Crystal record: Ba2Ag2ZnO2S2 (I4/mmm)

This crystal was modelled from Ba2Ag2CoO2Se2 (I4/mmm) by replacing Co by Zn, then replacing Se by S.

Method
Structure relaxed by HSE06 in our DFT code. Relaxed separately: r2SCAN (our DFT code) and LDA+U (VASP; U = 7.5 eV on Zn d).

Computing times, on virtual CPUs of a shared AMD EPYC server
Method | k-points | One run
HSE06 (our DFT code) | 6×6×6 | 48 s on 4 CPUs
r2SCAN (our DFT code) | 6×6×6 | 46 s on 1 CPU
LDA+U (VASP) | 6×6×6 | not given
r2SCAN+D3(BJ) (our DFT code) | 6×6×6 | 25 s on 1 CPU
TASK (VASP) | 6×6×6 | not given
M08-HX (VASP) | 3×3×3 | not given
One run is the wall time to compute the 9-atom cell from scratch, at fixed geometry with those k-points, plus any analysis of its bands, orbitals and charges, which differs between methods.

A machine-learned potential finds that this structure, once disturbed, distorts and gains at least 13 meV per atom. The formation energy's elemental references include the S8 molecule.

Structure
The crystal is tetragonal (I4/mmm). Its primitive cell in extended XYZ format, in Å:
9
Lattice="-4.1744 0 0 0 4.1744 0 2.0872 -2.0872 -9.8086" pbc="T T T"
O 0 2.087 0
O -2.087 0 0
Zn 0 0 0
S -2.087 2.087 -6.583
S 0 0 -3.226
Ag -2.087 0 -4.904
Ag 0 2.087 -4.904
Ba -2.087 2.087 -1.759
Ba 0 0 -8.049

Ba has 4 O at 2.73 Å; Zn has 4 O at 2.09 Å.

Properties
Property | HSE06 | r2SCAN | LDA+U
Band gap (eV) | 1.84 | 0.90 | 0.92
Formation energy (eV/atom) | −1.501 | −1.607 | n/a
Volume per atom (Å³) | 18.99 | 18.98 | 17.33
Harmonic-mean electron mass (m_e) | n/a | 0.211 | 0.181
Harmonic-mean hole mass (m_e) | n/a | 0.75 | 0.45

In HSE06 the gap is indirect. M08-HX typically makes a semiconductor's gap 2.1 eV too wide. The hybrid M08-HX in the program VASP disagrees on the band gap, giving 4.66 eV.

Stability
At 0 K, PBEsol in our DFT code finds no imaginary vibration at the zone centre, though the machine-learned potential SevenNet-0+D3(BJ) finds it unstable, with imaginary vibration in a supercell of 36 atoms (down to 246i cm⁻¹).